Relaxed structures: KLiTa2O6

Biaxial strain was applied to KLiTa2O6 in the (0001) plane. Positive strain is tensile. The atoms and the rest of the lattice relaxed, so that the only stress is the imposed one.

KLiTa2O6 (R3), -2.4% biaxial strain in the (0001) plane, relaxed in PBE (VASP):
{"group": "R3", "cell": {"a": 5.499, "c": 14.182}, "sites": [["K", "3a", 0, 0, 0.2452], ["Li", "3a", 0, 0, 0.7974], ["O", "9b", 0.0986, 0.7643, 0.0702], ["O", "9b", 0.1457, 0.3435, 0.5659], ["Ta", "3a", 0, 0, 0.494], ["Ta", "3a", 0, 0, 0.9989]]}

KLiTa2O6 (R3), -1.2% biaxial strain in the (0001) plane, relaxed in PBE (VASP):
{"group": "R3", "cell": {"a": 5.566, "c": 14.13}, "sites": [["K", "3a", 0, 0, 0.2448], ["Li", "3a", 0, 0, 0.8002], ["O", "9b", 0.1193, 0.7848, 0.0699], ["O", "9b", 0.1516, 0.3437, 0.5652], ["Ta", "3a", 0, 0, 0.4945], ["Ta", "3a", 0, 0, 0.9989]]}

KLiTa2O6 (R3), +1.2% biaxial strain in the (0001) plane, relaxed in PBE (VASP):
{"group": "R3", "cell": {"a": 5.701, "c": 13.965}, "sites": [["K", "3a", 0, 0, 0.2444], ["Li", "3a", 0, 0, 0.8021], ["O", "9b", 0.1665, 0.8329, 0.0696], ["O", "9b", 0.1712, 0.3427, 0.5644], ["Ta", "3a", 0, 0, 0.4956], ["Ta", "3a", 0, 0, 0.9996]]}

KLiTa2O6 (R3), +2.4% biaxial strain in the (0001) plane, relaxed in PBE (VASP):
{"group": "R3m", "cell": {"a": 5.769, "c": 13.852}, "sites": [["K", "3a", 0, 0, 0.2446], ["Li", "3a", 0, 0, 0.8011], ["O", "9b", 0.0012, 0.5006, 0.7363], ["O", "9b", 0.1708, 0.3415, 0.5642], ["Ta", "3a", 0, 0, 0.0002], ["Ta", "3a", 0, 0, 0.4963]]}

KLiTa2O6 (R3), +2.4% biaxial strain in the (0001) plane, other dimensions held, relaxed in PBE (VASP):
{"group": "R3m", "cell": {"a": 5.769, "c": 14.093}, "sites": [["K", "3a", 0, 0, 0.2451], ["Li", "3a", 0, 0, 0.8043], ["O", "9b", 0.0019, 0.501, 0.7355], ["O", "9b", 0.1702, 0.3405, 0.5633], ["Ta", "3a", 0, 0, 0.0011], ["Ta", "3a", 0, 0, 0.4965]]}
